Relaxed structures: Ti2Ir2SiGe

Superlattices of Ti2Ir2SiGe and Nb2Ir2SiGe were built with (0001) interfaces. Each has n planes of Ti and then n of Nb, and n was varied. Each stands free: its atoms and lattice relaxed, so the two kinds of layer share one in-plane lattice. The two pure crystals are given unstrained, in the same structure.

Ti2Ir2SiGe (P-6m2), relaxed in MS-PBEl (VASP):
{"group": "P-6m2", "cell": {"a": 4.209, "c": 5.706}, "sites": [["Ge", "1f", "2/3", "1/3", 0.5], ["Ir", "1c", "1/3", "2/3", 0], ["Ir", "1d", "1/3", "2/3", 0.5], ["Si", "1e", "2/3", "1/3", 0], ["Ti", "2g", 0, 0, 0.2488]]}

TiNbIr2SiGe (P3m1), 1 + 1 superlattice, relaxed in PBEsol (our DFT code):
{"group": "P3m1", "cell": {"a": 4.224, "c": 5.694}, "sites": [["Ge", "1c", "2/3", "1/3", 0.7282], ["Ir", "1b", "1/3", "2/3", 0.2497], ["Ir", "1b", "1/3", "2/3", 0.7526], ["Nb", "1a", 0, 0, 0.0016], ["Si", "1c", "2/3", "1/3", 0.268], ["Ti", "1a", 0, 0, 0.4999]]}

TiNbIr2SiGe (P3m1), 1 + 1 superlattice, relaxed in LDA (VASP):
{"group": "P3m1", "cell": {"a": 4.214, "c": 5.677}, "sites": [["Ge", "1c", "2/3", "1/3", 0.7268], ["Ir", "1b", "1/3", "2/3", 0.2505], ["Ir", "1b", "1/3", "2/3", 0.7519], ["Nb", "1a", 0, 0, 0.0017], ["Si", "1c", "2/3", "1/3", 0.2692], ["Ti", "1a", 0, 0, 0.4999]]}

TiNbIr2SiGe (P3m1), 1 + 1 superlattice, relaxed in r2SCAN+SOC (our DFT code):
{"group": "P3m1", "cell": {"a": 4.238, "c": 5.741}, "sites": [["Ge", "1c", "2/3", "1/3", 0.725], ["Ir", "1b", "1/3", "2/3", 0.2496], ["Ir", "1b", "1/3", "2/3", 0.7527], ["Nb", "1a", 0, 0, 0.0017], ["Si", "1c", "2/3", "1/3", 0.2711], ["Ti", "1a", 0, 0, 0.4999]]}

TiNbIr2SiGe (P3m1), 1 + 1 superlattice, relaxed in MS-PBEl (VASP):
{"group": "P3m1", "cell": {"a": 4.233, "c": 5.71}, "sites": [["Ge", "1c", "2/3", "1/3", 0.7338], ["Ir", "1b", "1/3", "2/3", 0.2486], ["Ir", "1b", "1/3", "2/3", 0.7524], ["Nb", "1a", 0, 0, 0.0011], ["Si", "1c", "2/3", "1/3", 0.2644], ["Ti", "1a", 0, 0, 0.4996]]}

TiNbIr2SiGe (P-6m2), 2 + 2 superlattice, relaxed in PBEsol (our DFT code):
{"group": "P-6m2", "cell": {"a": 4.226, "c": 11.378}, "sites": [["Ge", "2i", "2/3", "1/3", 0.2554], ["Ir", "1c", "1/3", "2/3", 0], ["Ir", "1d", "1/3", "2/3", 0.5], ["Ir", "2h", "1/3", "2/3", 0.2503], ["Nb", "2g", 0, 0, 0.1249], ["Si", "1e", "2/3", "1/3", 0], ["Si", "1f", "2/3", "1/3", 0.5], ["Ti", "2g", 0, 0, 0.376]]}

TiNbIr2SiGe (P-6m2), 2 + 2 superlattice, relaxed in LDA (VASP):
{"group": "P-6m2", "cell": {"a": 4.215, "c": 11.346}, "sites": [["Ge", "2i", "2/3", "1/3", 0.2568], ["Ir", "1c", "1/3", "2/3", 0], ["Ir", "1d", "1/3", "2/3", 0.5], ["Ir", "2h", "1/3", "2/3", 0.2509], ["Nb", "2g", 0, 0, 0.1254], ["Si", "1e", "2/3", "1/3", 0], ["Si", "1f", "2/3", "1/3", 0.5], ["Ti", "2g", 0, 0, 0.3766]]}

TiNbIr2SiGe (P-6m2), 2 + 2 superlattice, relaxed in r2SCAN+SOC (our DFT code):
{"group": "P-6m2", "cell": {"a": 4.239, "c": 11.47}, "sites": [["Ge", "2i", "2/3", "1/3", 0.2558], ["Ir", "1c", "1/3", "2/3", 0], ["Ir", "1d", "1/3", "2/3", 0.5], ["Ir", "2h", "1/3", "2/3", 0.2503], ["Nb", "2g", 0, 0, 0.1245], ["Si", "1e", "2/3", "1/3", 0], ["Si", "1f", "2/3", "1/3", 0.5], ["Ti", "2g", 0, 0, 0.376]]}

TiNbIr2SiGe (P-6m2), 2 + 2 superlattice, relaxed in MS-PBEl (VASP):
{"group": "P-6m2", "cell": {"a": 4.234, "c": 11.415}, "sites": [["Ge", "2i", "2/3", "1/3", 0.257], ["Ir", "1c", "1/3", "2/3", 0], ["Ir", "1d", "1/3", "2/3", 0.5], ["Ir", "2h", "1/3", "2/3", 0.25], ["Nb", "2g", 0, 0, 0.1248], ["Si", "1e", "2/3", "1/3", 0], ["Si", "1f", "2/3", "1/3", 0.5], ["Ti", "2g", 0, 0, 0.3761]]}

Nb2Ir2SiGe (P-6m2), relaxed in PBEsol (our DFT code):
{"group": "P-6m2", "cell": {"a": 4.254, "c": 5.703}, "sites": [["Ge", "1f", "2/3", "1/3", 0.5], ["Ir", "1c", "1/3", "2/3", 0], ["Ir", "1d", "1/3", "2/3", 0.5], ["Nb", "2g", 0, 0, 0.2487], ["Si", "1e", "2/3", "1/3", 0]]}

Nb2Ir2SiGe (P-6m2), relaxed in LDA (VASP):
{"group": "P-6m2", "cell": {"a": 4.248, "c": 5.7}, "sites": [["Ge", "1f", "2/3", "1/3", 0.5], ["Ir", "1c", "1/3", "2/3", 0], ["Ir", "1d", "1/3", "2/3", 0.5], ["Nb", "2g", 0, 0, 0.2486], ["Si", "1e", "2/3", "1/3", 0]]}

Nb2Ir2SiGe (P-6m2), relaxed in r2SCAN+SOC (our DFT code):
{"group": "P-6m2", "cell": {"a": 4.27, "c": 5.741}, "sites": [["Ge", "1f", "2/3", "1/3", 0.5], ["Ir", "1c", "1/3", "2/3", 0], ["Ir", "1d", "1/3", "2/3", 0.5], ["Nb", "2g", 0, 0, 0.2485], ["Si", "1e", "2/3", "1/3", 0]]}

Nb2Ir2SiGe (P-6m2), relaxed in MS-PBEl (VASP):
{"group": "P-6m2", "cell": {"a": 4.259, "c": 5.712}, "sites": [["Ge", "1f", "2/3", "1/3", 0.5], ["Ir", "1c", "1/3", "2/3", 0], ["Ir", "1d", "1/3", "2/3", 0.5], ["Nb", "2g", 0, 0, 0.2488], ["Si", "1e", "2/3", "1/3", 0]]}
